Relaxed structures: Ge3Si3C2

In Ge3Si3C2, every Si atom was replaced by Sn or Pb. Each began in the structure of Ge3Si3C2, and the atoms and the lattice relaxed within its symmetry.

Ge3Si3C2 (Pmm2), relaxed in LDA (GPAW):
{"group": "Pmm2", "cell": {"a": 3.484, "b": 3.533, "c": 10.071}, "sites": [["C", "1b", 0, 0.5, 0.1417], ["C", "1c", 0.5, 0, 0.3514], ["Ge", "1a", 0, 0, 0.2475], ["Ge", "1c", 0.5, 0, 0.8977], ["Ge", "1d", 0.5, 0.5, 0.4581], ["Si", "1a", 0, 0, 0.7488], ["Si", "1b", 0, 0.5, 0.6093], ["Si", "1d", 0.5, 0.5, 0.0454]]}

Ge3Si3C2 (Pmm2), relaxed in r2SCAN+SOC (our DFT code):
{"group": "Pmm2", "cell": {"a": 3.521, "b": 3.562, "c": 10.102}, "sites": [["C", "1b", 0, 0.5, 0.1412], ["C", "1c", 0.5, 0, 0.3519], ["Ge", "1a", 0, 0, 0.2478], ["Ge", "1c", 0.5, 0, 0.8966], ["Ge", "1d", 0.5, 0.5, 0.4604], ["Si", "1a", 0, 0, 0.7496], ["Si", "1b", 0, 0.5, 0.6096], ["Si", "1d", 0.5, 0.5, 0.0429]]}

Ge3Si3C2 (Pmm2), relaxed in HISS (our DFT code):
{"group": "Pmm2", "cell": {"a": 3.496, "b": 3.531, "c": 10.059}, "sites": [["C", "1b", 0, 0.5, 0.1419], ["C", "1c", 0.5, 0, 0.3518], ["Ge", "1a", 0, 0, 0.2479], ["Ge", "1c", 0.5, 0, 0.8967], ["Ge", "1d", 0.5, 0.5, 0.4595], ["Si", "1a", 0, 0, 0.7496], ["Si", "1b", 0, 0.5, 0.609], ["Si", "1d", 0.5, 0.5, 0.0437]]}

Ge3Si3C2 (Pmm2), relaxed in HSE06 (our DFT code):
{"group": "Pmm2", "cell": {"a": 3.514, "b": 3.554, "c": 10.103}, "sites": [["C", "1b", 0, 0.5, 0.1418], ["C", "1c", 0.5, 0, 0.3516], ["Ge", "1a", 0, 0, 0.2478], ["Ge", "1c", 0.5, 0, 0.8969], ["Ge", "1d", 0.5, 0.5, 0.4594], ["Si", "1a", 0, 0, 0.7493], ["Si", "1b", 0, 0.5, 0.6093], ["Si", "1d", 0.5, 0.5, 0.0438]]}

Ge3Sn3C2 (Pmm2), unstable to distortion according to a learned potential, relaxed in PBEsol (our DFT code):
{"group": "Pmm2", "cell": {"a": 3.224, "b": 3.341, "c": 14.572}, "sites": [["C", "1b", 0, 0.5, 0.6698], ["C", "1c", 0.5, 0, 0.8238], ["Ge", "1a", 0, 0, 0.7472], ["Ge", "1b", 0, 0.5, 0.0707], ["Ge", "1d", 0.5, 0.5, 0.5914], ["Sn", "1a", 0, 0, 0.238], ["Sn", "1c", 0.5, 0, 0.4413], ["Sn", "1d", 0.5, 0.5, 0.9177]]}

Ge3Sn3C2 (Pmm2), unstable to distortion according to a learned potential, relaxed in HISS (our DFT code):
{"group": "Pmm2", "cell": {"a": 3.227, "b": 3.312, "c": 14.641}, "sites": [["C", "1b", 0, 0.5, 0.672], ["C", "1c", 0.5, 0, 0.824], ["Ge", "1a", 0, 0, 0.7485], ["Ge", "1b", 0, 0.5, 0.0659], ["Ge", "1d", 0.5, 0.5, 0.5951], ["Sn", "1a", 0, 0, 0.2339], ["Sn", "1c", 0.5, 0, 0.4446], ["Sn", "1d", 0.5, 0.5, 0.916]]}

Ge3Sn3C2 (Pmm2), unstable to distortion according to a learned potential, relaxed in HSE06 (our DFT code):
{"group": "Pmm2", "cell": {"a": 3.242, "b": 3.33, "c": 14.686}, "sites": [["C", "1b", 0, 0.5, 0.6715], ["C", "1c", 0.5, 0, 0.824], ["Ge", "1a", 0, 0, 0.7483], ["Ge", "1b", 0, 0.5, 0.0675], ["Ge", "1d", 0.5, 0.5, 0.5941], ["Sn", "1a", 0, 0, 0.2349], ["Sn", "1c", 0.5, 0, 0.443], ["Sn", "1d", 0.5, 0.5, 0.9166]]}

Ge3Pb3C2 (Pmm2), unstable to distortion according to a learned potential, relaxed in PBEsol (our DFT code):
{"group": "Pmm2", "cell": {"a": 3.264, "b": 3.402, "c": 15.161}, "sites": [["C", "1b", 0, 0.5, 0.671], ["C", "1c", 0.5, 0, 0.8168], ["Ge", "1a", 0, 0, 0.746], ["Ge", "1b", 0, 0.5, 0.0734], ["Ge", "1d", 0.5, 0.5, 0.5968], ["Pb", "1a", 0, 0, 0.2362], ["Pb", "1c", 0.5, 0, 0.4434], ["Pb", "1d", 0.5, 0.5, 0.9163]]}

Ge3Pb3C2 (Pmm2), unstable to distortion according to a learned potential, relaxed in LDA (GPAW):
{"group": "Pmm2", "cell": {"a": 3.241, "b": 3.376, "c": 14.951}, "sites": [["C", "1b", 0, 0.5, 0.6706], ["C", "1c", 0.5, 0, 0.8182], ["Ge", "1a", 0, 0, 0.7459], ["Ge", "1b", 0, 0.5, 0.0736], ["Ge", "1d", 0.5, 0.5, 0.5954], ["Pb", "1a", 0, 0, 0.2361], ["Pb", "1c", 0.5, 0, 0.4432], ["Pb", "1d", 0.5, 0.5, 0.9171]]}

Ge3Pb3C2 (Pmm2), unstable to distortion according to a learned potential, relaxed in r2SCAN+SOC (our DFT code):
{"group": "Pmm2", "cell": {"a": 3.273, "b": 3.426, "c": 15.458}, "sites": [["C", "1b", 0, 0.5, 0.6736], ["C", "1c", 0.5, 0, 0.8162], ["Ge", "1a", 0, 0, 0.7466], ["Ge", "1b", 0, 0.5, 0.0689], ["Ge", "1d", 0.5, 0.5, 0.6007], ["Pb", "1a", 0, 0, 0.2289], ["Pb", "1c", 0.5, 0, 0.4515], ["Pb", "1d", 0.5, 0.5, 0.9136]]}

Ge3Pb3C2 (Pmm2), unstable to distortion according to a learned potential, relaxed in HISS (our DFT code):
{"group": "Pmm2", "cell": {"a": 3.264, "b": 3.41, "c": 15.155}, "sites": [["C", "1b", 0, 0.5, 0.6747], ["C", "1c", 0.5, 0, 0.8187], ["Ge", "1a", 0, 0, 0.7477], ["Ge", "1b", 0, 0.5, 0.0652], ["Ge", "1d", 0.5, 0.5, 0.6012], ["Pb", "1a", 0, 0, 0.2267], ["Pb", "1c", 0.5, 0, 0.4519], ["Pb", "1d", 0.5, 0.5, 0.914]]}

Ge3Pb3C2 (Pmm2), unstable to distortion according to a learned potential, relaxed in HSE06 (our DFT code):
{"group": "Pmm2", "cell": {"a": 3.278, "b": 3.432, "c": 15.266}, "sites": [["C", "1b", 0, 0.5, 0.6744], ["C", "1c", 0.5, 0, 0.8183], ["Ge", "1a", 0, 0, 0.7474], ["Ge", "1b", 0, 0.5, 0.0665], ["Ge", "1d", 0.5, 0.5, 0.6009], ["Pb", "1a", 0, 0, 0.2266], ["Pb", "1c", 0.5, 0, 0.4516], ["Pb", "1d", 0.5, 0.5, 0.9143]]}
